Relaxed structures: Pd2Au3In2

The outermost plane of Pd on both faces of a (100) film of Pd2Au3In2 was replaced by Cu, Ag or Sn. The film has 14 atoms in its cell. They relaxed, at the in-plane lattice that an earlier step gave it.

A (100) film of Pd2Au3In2, about 9 Å thick (on the ordered crystal's own axes), relaxed in PBEsol (VASP):
14
Lattice="4.1339 0 0 0 6.7496 0 0 0 21.004" pbc="T T F"
Pd 0 5.167 6.771
Au 2.067 3.325 7.169
In 0 1.176 7.354
Au 2.067 6.107 8.262
In 0 4.056 9.13
Au 2.067 1.856 9.555
Pd 0 6.615 10.143
Pd 2.067 4.515 10.861
Au 0 2.525 11.449
In 2.067 0.324 11.874
Au 0 5.023 12.742
In 2.067 3.204 13.65
Au 0 1.056 13.835
Pd 2.067 5.963 14.233

A (100) film of Pd2Au3In2, about 9 Å thick (on the ordered crystal's own axes), with Cu for the outermost Pd, relaxed in PBEsol (VASP):
14
Lattice="4.1339 0 0 0 6.7496 0 0 0 20.5125" pbc="T T F"
In 0 2.168 6.993
Au 2.067 4.094 7.044
Cu 0 5.514 7.025
Au 2.067 0.198 7.295
Pd 0 0.323 9.182
Au 2.067 2.307 9.214
In 0 4.422 9.562
In 2.067 6.709 10.951
Au 0 2.073 11.298
Pd 2.067 4.058 11.331
Au 0 4.183 13.217
Au 0 0.286 13.468
In 2.067 2.212 13.52
Cu 2.067 5.616 13.487

A (100) film of Pd2Au3In2, about 9 Å thick (on the ordered crystal's own axes), with Ag for the outermost Pd, relaxed in PBEsol (VASP):
14
Lattice="4.1339 0 0 0 6.7496 0 0 0 20.5125" pbc="T T F"
Ag 0 5.19 6.32
Au 2.067 3.402 6.982
In 0 1.292 7.197
Au 2.067 6.131 7.915
In 0 4.098 8.905
Au 2.067 1.838 9.304
Pd 0 6.612 9.888
Pd 2.067 4.518 10.625
Au 0 2.543 11.209
In 2.067 0.283 11.607
Au 0 4.999 12.597
In 2.067 3.089 13.315
Au 0 0.979 13.53
Ag 2.067 5.94 14.193

A (100) film of Pd2Au3In2, about 9 Å thick (on the ordered crystal's own axes), with Sn for the outermost Pd, relaxed in PBEsol (VASP):
14
Lattice="4.1339 0 0 0 6.7496 0 0 0 20.5125" pbc="T T F"
Sn 0 5.3 5.993
Au 2.067 3.508 6.946
In 0 1.479 7.115
Au 2.067 6.19 7.854
In 0 4.149 9.033
Au 2.067 1.944 9.263
Pd 0 6.738 9.667
Pd 2.067 4.392 10.845
Au 0 2.436 11.249
In 2.067 0.231 11.479
Au 0 4.94 12.659
In 2.067 2.902 13.397
Au 0 0.873 13.566
Sn 2.067 5.831 14.519
